Relaxed structures: Cu6ZnGa

In Cu6ZnGa, one Cu atom in 18 (site 1 of 2) was replaced by Pd or Au. All runs used one cell of 24 atoms, in which the atoms and the lattice relaxed.

Cu6ZnGa (P-6m2), relaxed in r2SCAN+SOC:
{"group": "P-6m2", "cell": {"a": 5.136, "c": 4.203}, "sites": [["Cu", "3j", 0.0027, 0.5013, 0], ["Cu", "3k", 0.1679, 0.3358, 0.5], ["Ga", "1f", "2/3", "1/3", 0.5], ["Zn", "1a", 0, 0, 0]]}

Pd substituting for Cu (site 1 of 2) in Cu6ZnGa (P-6m2), 1 in 18, relaxed in r2SCAN:
24
Lattice="5.1676 -0.0105 -4.217 -2.5762 -4.462 -4.2187 -2.5928 4.47 -4.217" pbc="T T T"
Cu 1.315 -2.248 -8.437
Zn 0.006 0.007 -8.435
Cu -2.616 0.071 -8.428
Cu -1.304 2.228 -8.428
Cu 1.285 2.22 -8.437
Cu 1.322 0.722 -6.363
Cu 2.603 2.971 -6.359
Cu -1.273 -3.742 -6.294
Cu 1.287 -3.729 -6.324
Ga -2.581 -1.477 -6.32
Cu 0.035 -1.509 -6.29
Ga 2.594 -1.499 -6.326
Cu -1.292 0.744 -6.326
Cu -3.867 0.762 -6.323
Cu -2.595 2.966 -6.33
Ga -0.013 2.971 -6.333
Cu -1.281 -2.225 -4.216
Cu -2.583 0.012 -4.225
Zn -0.005 -0.012 -4.217
Cu 2.603 -0.018 -4.216
Zn 5.159 -0.005 -4.217
Cu -1.371 2.228 -4.225
Pd 1.261 2.245 -4.217
Cu -1.296 0.758 -2.112

Pd substituting for Cu (site 1 of 2) in Cu6ZnGa (P-6m2), 1 in 18, relaxed in PBEsol:
24
Lattice="5.1473 -0.0091 -4.2011 -2.5665 -4.4452 -4.2019 -2.5815 4.4532 -4.2011" pbc="T T T"
Cu 1.308 -2.239 -8.405
Zn 0.007 0.009 -8.402
Cu -2.604 0.071 -8.396
Cu -1.297 2.221 -8.395
Cu 1.281 2.213 -8.404
Cu -1.268 -3.727 -6.272
Cu 1.283 -3.713 -6.299
Ga -2.571 -1.472 -6.297
Cu 0.034 -1.502 -6.268
Ga 2.583 -1.492 -6.302
Cu -1.287 0.743 -6.302
Cu 1.317 0.721 -6.336
Cu -3.852 0.759 -6.299
Cu -2.584 2.955 -6.305
Ga -0.012 2.961 -6.307
Cu 2.593 2.961 -6.332
Cu -1.276 -2.217 -4.2
Cu -2.573 0.012 -4.209
Zn -0.005 -0.011 -4.202
Cu 2.592 -0.015 -4.199
Zn 5.14 -0.005 -4.201
Cu -1.364 2.218 -4.208
Pd 1.257 2.237 -4.201
Cu -1.291 0.754 -2.104

Pd substituting for Cu (site 1 of 2) in Cu6ZnGa (P-6m2), 1 in 18, relaxed in r2SCAN+SOC:
24
Lattice="5.169 -0.0125 -4.2181 -2.5737 -4.4577 -4.2181 -2.5953 4.4702 -4.2181" pbc="T T T"
Cu -1.304 0.742 -10.542
Cu 1.316 -2.245 -8.437
Zn 0.007 0.01 -8.436
Cu -2.617 0.075 -8.428
Cu -1.306 2.23 -8.429
Cu 1.283 2.221 -8.439
Cu 1.324 0.722 -6.363
Cu 2.604 2.968 -6.36
Cu -1.269 -3.739 -6.294
Ga -2.58 -1.474 -6.32
Cu 0.037 -1.508 -6.291
Ga 2.597 -1.499 -6.327
Cu -1.291 0.745 -6.327
Cu -3.866 0.764 -6.323
Cu -2.595 2.966 -6.331
Ga -0.013 2.971 -6.334
Cu -1.282 -2.222 -4.215
Cu -2.584 0.016 -4.225
Zn -0.005 -0.011 -4.218
Cu 2.603 -0.017 -4.217
Zn 5.159 -0.007 -4.218
Cu -1.373 2.229 -4.226
Pd 1.259 2.245 -4.218
Cu -1.295 0.758 -2.112

Pd substituting for Cu (site 1 of 2) in Cu6ZnGa (P-6m2), 1 in 18, relaxed in HSE06:
24
Lattice="5.2352 -0.022 -4.2817 -2.6006 -4.5043 -4.2842 -2.6367 4.5228 -4.2817" pbc="T T T"
Cu -1.318 0.749 -10.703
Cu 1.327 -2.271 -8.572
Zn -0.003 -0.003 -8.56
Cu -2.657 0.076 -8.56
Cu 1.286 2.243 -8.566
Cu -1.326 2.259 -8.555
Cu 1.347 0.729 -6.456
Cu -1.272 -3.778 -6.398
Ga -2.601 -1.494 -6.43
Cu 0.041 -1.535 -6.392
Ga 2.632 -1.522 -6.424
Cu -3.913 0.775 -6.419
Cu -1.308 0.753 -6.424
Cu -2.63 2.998 -6.428
Ga -0.009 2.996 -6.417
Cu 2.634 2.987 -6.45
Cu -1.302 -2.239 -4.282
Cu -2.621 0.015 -4.293
Zn -0.001 0 -4.288
Cu 2.628 -0.018 -4.275
Zn 5.221 -0.014 -4.282
Cu -1.397 2.26 -4.288
Pd 1.257 2.275 -4.282
Cu -1.31 0.764 -2.145

Au substituting for Cu (site 1 of 2) in Cu6ZnGa (P-6m2), 1 in 18, relaxed in r2SCAN:
24
Lattice="5.1751 0.0063 -4.2419 -2.5896 -4.4854 -4.2378 -2.5821 4.4849 -4.2419" pbc="T T T"
Cu 1.344 -2.251 -8.47
Zn 0.029 0.046 -8.49
Cu -2.608 0.063 -8.471
Cu -1.301 2.229 -8.483
Cu 1.306 2.242 -8.492
Cu 1.276 -3.735 -6.359
Ga 2.594 -1.494 -6.361
Cu 1.312 0.728 -6.414
Cu -3.871 0.763 -6.36
Cu -1.3 0.754 -6.361
Cu 3.876 0.768 -6.363
Cu -2.593 2.977 -6.361
Ga -0.033 3.004 -6.412
Cu 2.612 3.002 -6.416
Cu -1.29 -3.757 -6.305
Ga -2.614 -1.467 -6.31
Cu 0.029 -1.494 -6.308
Cu 2.625 -0.033 -4.251
Cu -1.356 2.233 -4.251
Cu -1.285 -2.246 -4.229
Cu -2.578 0.018 -4.238
Zn -0.022 -0.043 -4.232
Au 1.305 2.24 -4.242
Zn 0 0 0

Au substituting for Cu (site 1 of 2) in Cu6ZnGa (P-6m2), 1 in 18, relaxed in PBEsol:
24
Lattice="5.1546 0.0065 -4.2244 -2.5798 -4.4683 -4.2205 -2.5717 4.4673 -4.2244" pbc="T T T"
Zn 0.028 0.045 -8.454
Cu 1.301 2.233 -8.457
Cu 1.336 -2.243 -8.436
Cu -2.597 0.062 -8.437
Cu -1.296 2.221 -8.448
Cu 1.307 0.725 -6.384
Ga -0.032 2.992 -6.385
Cu 2.601 2.99 -6.387
Cu -1.286 -3.742 -6.283
Cu 1.271 -3.72 -6.333
Ga -2.604 -1.463 -6.285
Cu 0.029 -1.489 -6.285
Ga 2.584 -1.488 -6.335
Cu -3.856 0.76 -6.334
Cu -1.294 0.751 -6.335
Cu 3.861 0.765 -6.336
Cu -2.583 2.965 -6.335
Cu -1.28 -2.238 -4.213
Cu -2.569 0.017 -4.221
Zn -0.022 -0.041 -4.215
Cu 2.613 -0.03 -4.233
Cu -1.349 2.223 -4.232
Au 1.299 2.232 -4.224
Zn 0 0 0

Au substituting for Cu (site 1 of 2) in Cu6ZnGa (P-6m2), 1 in 18, relaxed in r2SCAN+SOC:
24
Lattice="5.174 0.0067 -4.2398 -2.5893 -4.4848 -4.2355 -2.5812 4.4842 -4.2398" pbc="T T T"
Cu 1.342 -2.251 -8.468
Zn 0.028 0.045 -8.484
Cu -2.607 0.063 -8.468
Cu -1.3 2.23 -8.479
Cu 1.305 2.242 -8.487
Cu 1.277 -3.733 -6.356
Ga 2.594 -1.493 -6.358
Cu 1.312 0.729 -6.409
Cu -3.871 0.763 -6.357
Cu -1.3 0.755 -6.358
Cu 3.875 0.767 -6.359
Cu -2.592 2.977 -6.358
Ga -0.032 3.003 -6.406
Cu 2.611 3.001 -6.411
Cu -1.29 -3.756 -6.304
Ga -2.613 -1.468 -6.309
Cu 0.028 -1.494 -6.307
Cu -1.285 -2.245 -4.228
Cu -2.577 0.017 -4.236
Zn -0.021 -0.041 -4.231
Cu 2.624 -0.031 -4.248
Cu -1.354 2.232 -4.247
Au 1.304 2.241 -4.24
Zn 0 0 0

Au substituting for Cu (site 1 of 2) in Cu6ZnGa (P-6m2), 1 in 18, relaxed in HSE06:
24
Lattice="5.2352 0.0219 -4.3019 -2.6275 -4.5509 -4.2908 -2.5987 4.5448 -4.3019" pbc="T T T"
Cu 1.36 -2.272 -8.591
Zn 0.033 0.04 -8.6
Cu -2.627 0.055 -8.592
Cu -1.295 2.264 -8.599
Cu 1.33 2.279 -8.608
Cu 1.328 0.752 -6.495
Cu 3.916 0.795 -6.45
Ga -0.024 3.049 -6.489
Cu 2.642 3.056 -6.5
Cu -1.316 -3.8 -6.395
Cu 1.278 -3.773 -6.445
Ga -2.644 -1.488 -6.405
Cu 0.022 -1.51 -6.399
Ga 2.621 -1.503 -6.447
Cu -3.915 0.772 -6.446
Cu -1.32 0.772 -6.447
Cu -2.617 3.02 -6.449
Cu -1.299 -2.275 -4.286
Cu -2.6 0.005 -4.296
Zn -0.009 -0.032 -4.295
Cu 2.657 -0.026 -4.303
Cu -1.353 2.263 -4.303
Au 1.329 2.277 -4.302
Zn -2.594 4.542 -4.302
